Relaxed structures: Ti5Cr

In Ti5Cr, every Ti atom was replaced by Sc, Zr, Nb or Hf. Each began in the structure of Ti5Cr, and the atoms and the lattice relaxed within its symmetry.

Ti5Cr (Cmmm), relaxed in vdW-DF3-opt1 (Quantum ESPRESSO):
{"group": "Cmmm", "cell": {"a": 4.475, "b": 13.779, "c": 3.044}, "sites": [["Cr", "2c", 0, 0.5, 0.5], ["Ti", "2a", 0, 0, 0], ["Ti", "4i", 0, 0.3612, 0], ["Ti", "4j", 0, 0.1802, 0.5]]}

Ti5Cr (Cmmm), relaxed in HSE12s (our DFT code):
{"group": "Cmmm", "cell": {"a": 4.543, "b": 13.966, "c": 3.057}, "sites": [["Cr", "2c", 0, 0.5, 0.5], ["Ti", "2a", 0, 0, 0], ["Ti", "4i", 0, 0.3652, 0], ["Ti", "4j", 0, 0.1824, 0.5]]}

Ti5Cr (Cmmm), relaxed in HSE06 (our DFT code):
{"group": "Cmmm", "cell": {"a": 4.525, "b": 13.949, "c": 3.067}, "sites": [["Cr", "2c", 0, 0.5, 0.5], ["Ti", "2a", 0, 0, 0], ["Ti", "4i", 0, 0.3649, 0], ["Ti", "4j", 0, 0.1821, 0.5]]}

Sc5Cr (Cmmm), spin-polarized, not the ground state, relaxed in PBEsol (our DFT code):
{"group": "Cmmm", "cell": {"a": 4.963, "b": 15.574, "c": 3.343}, "sites": [["Cr", "2c", 0, 0.5, 0.5], ["Sc", "2a", 0, 0, 0], ["Sc", "4i", 0, 0.3645, 0], ["Sc", "4j", 0, 0.1831, 0.5]]}

Sc5Cr (Cmmm), spin-polarized, not the ground state, relaxed in HSE06 (our DFT code) (doubtful):
{"group": "Cmmm", "cell": {"a": 5.18, "b": 15.688, "c": 3.476}, "sites": [["Cr", "2c", 0, 0.5, 0.5], ["Sc", "2a", 0, 0, 0], ["Sc", "4i", 0, 0.3577, 0], ["Sc", "4j", 0, 0.1825, 0.5]]}

Zr5Cr (Cmmm), spin-polarized, relaxed in HSE06 (our DFT code):
{"group": "Cmmm", "cell": {"a": 4.851, "b": 15.32, "c": 3.587}, "sites": [["Cr", "2c", 0, 0.5, 0.5], ["Zr", "2a", 0, 0, 0], ["Zr", "4i", 0, 0.3539, 0], ["Zr", "4j", 0, 0.1781, 0.5]]}

Hf5Cr (Cmmm), relaxed in vdW-DF3-opt1 (Quantum ESPRESSO):
{"group": "Cmmm", "cell": {"a": 4.852, "b": 15.004, "c": 3.264}, "sites": [["Cr", "2c", 0, 0.5, 0.5], ["Hf", "2a", 0, 0, 0], ["Hf", "4i", 0, 0.3653, 0], ["Hf", "4j", 0, 0.1828, 0.5]]}

Hf5Cr (Cmmm), relaxed in HSE12s (our DFT code):
{"group": "Cmmm", "cell": {"a": 4.977, "b": 15.443, "c": 3.282}, "sites": [["Cr", "2c", 0, 0.5, 0.5], ["Hf", "2a", 0, 0, 0], ["Hf", "4i", 0, 0.3683, 0], ["Hf", "4j", 0, 0.1843, 0.5]]}

Hf5Cr (Cmmm), relaxed in HSE06 (our DFT code):
{"group": "Cmmm", "cell": {"a": 4.924, "b": 15.356, "c": 3.3}, "sites": [["Cr", "2c", 0, 0.5, 0.5], ["Hf", "2a", 0, 0, 0], ["Hf", "4i", 0, 0.3687, 0], ["Hf", "4j", 0, 0.1839, 0.5]]}

Hf5Cr (Cmmm), held on the lattice of Ti5Cr, relaxed in HSE06 (our DFT code):
{"group": "Cmmm", "cell": {"a": 4.525, "b": 13.949, "c": 3.067}, "sites": [["Cr", "2c", 0, 0.5, 0.5], ["Hf", "2a", 0, 0, 0], ["Hf", "4i", 0, 0.3626, 0], ["Hf", "4j", 0, 0.1821, 0.5]]}
